Relaxed structures: ScSn3

Films of ScSn3 with (0001) faces were cut to different thicknesses. Each has the bulk's composition, and bare surfaces. The in-plane lattice was held at the bulk's, and all atoms relaxed.

The (0001) surface of ScSn3 (P63/mmc), 5.6 Å film, relaxed in r2SCAN (VASP):
8
Lattice="6.3014 0 0 -3.1507 5.4571 0 0 0 15.8152" pbc="T T F"
Sn 1.562 0.902 6.474
Sn 4.739 0.902 6.474
Sn 3.151 3.653 6.474
Sc 0 3.638 6.75
Sc 3.151 1.819 9.065
Sn 0 1.804 9.341
Sn -1.588 4.555 9.341
Sn 1.588 4.555 9.341

The (0001) surface of ScSn3 (P63/mmc), 5.6 Å film, relaxed in PBEsol (GPAW):
8
Lattice="6.2499 0 0 -3.1249 5.4126 0 0 0 15.8152" pbc="T T F"
Sn 1.552 0.896 6.497
Sn 4.698 0.896 6.497
Sn 3.125 3.62 6.497
Sc 0 3.608 6.746
Sc 3.125 1.804 9.069
Sn 0 1.792 9.318
Sn -1.573 4.516 9.318
Sn 1.573 4.516 9.318

The (0001) surface of ScSn3 (P63/mmc), 8.4 Å film, relaxed in r2SCAN (VASP):
12
Lattice="6.3014 0 0 -3.1507 5.4571 0 0 0 18.6305" pbc="T T F"
Sn 1.604 0.926 6.472
Sn 4.697 0.926 6.472
Sn 3.151 3.604 6.472
Sc 0 3.638 6.959
Sn 0 1.712 9.315
Sc 3.151 1.819 9.315
Sn -1.668 4.601 9.315
Sn 1.668 4.601 9.315
Sc 0 3.638 11.672
Sn 1.604 0.926 12.158
Sn 4.697 0.926 12.158
Sn 3.151 3.604 12.158

The (0001) surface of ScSn3 (P63/mmc), 8.4 Å film, relaxed in PBEsol (GPAW):
12
Lattice="6.2499 0 0 -3.1249 5.4126 0 0 0 18.6305" pbc="T T F"
Sn 1.583 0.914 6.498
Sn 4.667 0.914 6.498
Sn 3.125 3.585 6.498
Sc 0 3.608 6.917
Sn 0 1.73 9.315
Sc 3.125 1.804 9.315
Sn -1.627 4.548 9.315
Sn 1.627 4.548 9.315
Sc 0 3.608 11.714
Sn 1.583 0.914 12.133
Sn 4.667 0.914 12.133
Sn 3.125 3.585 12.133

The (0001) surface of ScSn3 (P63/mmc), 11.3 Å film, relaxed in r2SCAN (VASP):
16
Lattice="6.3014 0 0 -3.1507 5.4571 0 0 0 21.4457" pbc="T T F"
Sn 1.603 0.926 6.408
Sn 4.698 0.926 6.408
Sn 3.151 3.606 6.408
Sc 0 3.638 6.724
Sn 0 1.805 9.259
Sc 3.151 1.819 9.323
Sn -1.588 4.555 9.259
Sn 1.588 4.555 9.259
Sc 0 3.638 12.123
Sn 1.563 0.902 12.187
Sn 4.739 0.902 12.187
Sn 3.151 3.653 12.187
Sc 3.151 1.819 14.722
Sn 0 1.851 15.037
Sn -1.548 4.532 15.037
Sn 1.548 4.532 15.037

The (0001) surface of ScSn3 (P63/mmc), 11.3 Å film, relaxed in PBEsol (GPAW):
16
Lattice="6.2499 0 0 -3.1249 5.4126 0 0 0 21.4457" pbc="T T F"
Sn 1.583 0.914 6.502
Sn 4.667 0.914 6.502
Sn 3.125 3.584 6.502
Sc 0 3.608 6.805
Sn 0 1.789 9.3
Sn -1.575 4.518 9.3
Sn 1.575 4.518 9.3
Sc 3.125 1.804 9.356
Sn 1.55 0.895 12.145
Sn 4.7 0.895 12.145
Sc 0 3.608 12.09
Sn 3.125 3.623 12.145
Sc 3.125 1.804 14.641
Sn 0 1.828 14.944
Sn -1.542 4.498 14.944
Sn 1.542 4.498 14.944
